Orthorhombic Mg3AlBS6 from first principles

Mg3AlBS6 was derived from Mg3B2O6 (Pnnm) by replacing O by S, then replacing 50% of the B by Al in an ordered pattern.

The geometry is from PBE (VASP, 520 eV cutoff) under symmetry constraints. Single-point runs followed with the hybrid PBE0 (VASP) and mBJ (VASP). Values from the machine-learned potential PET-MAD-S 1.6 follow a separate relaxation.

Computing times, on virtual CPUs of a shared server
Method | k-points | One run
PBE (VASP) | 4×3×2 | 4.7 min on 2 CPUs
mBJ (VASP) | 4×3×2 | 5.8 min on 6 CPUs
PBE0 (VASP) | 2×2×1 | 5.5 min on 4 CPUs
PET-MAD-S 1.6 | n/a | under 1 s on 1 CPU
One run is the wall time to compute the 22-atom cell from scratch, at fixed geometry with those k-points, plus any analysis of its bands, orbitals and charges, which differs between methods.

The formation energy's elemental references include the S8 molecule.

Property | Method and value
Band gap (eV) | PBE gives 2.51, PBE0 gives 4.37, mBJ gives 3.67
Formation energy (eV/atom) | PBE gives −1.091, PET-MAD-S 1.6 gives −1.315
Volume per atom (Å³) | PBE gives 19.81, PET-MAD-S 1.6 gives 19.53
Bulk modulus (GPa) | PET-MAD-S 1.6 gives 53

In PBE the gap is direct; the valence edge is mainly S p.

At 0 K, PET-MAD-S 1.6 finds no imaginary vibration at the zone centre. Its PBE energy of mixing from Mg3B2S6 and Mg3Al2S6 in the Pnnm structure is +4 meV/atom.

The crystal is orthorhombic, Pmn21 (No. 31), with a = 10.913 Å, b = 5.955 Å, c = 6.707 Å. Its sites are B 2a (0, 0.142, 0.754); Al 2a (0, 0.311, 0.323); S 4b (0.3580, 0.010, 0.311), 4b (0.1624, 0.479, 0.181), 2a (0, 0.937, 0.334), 2a (0, 0.433, 0.656); Mg 4b (0.1951, 0.754, 0.472), 2a (0, 0.722, 0.007). Al has 4 S at 2.23 to 2.34 Å; B has 3 S at 1.83 to 1.86 Å.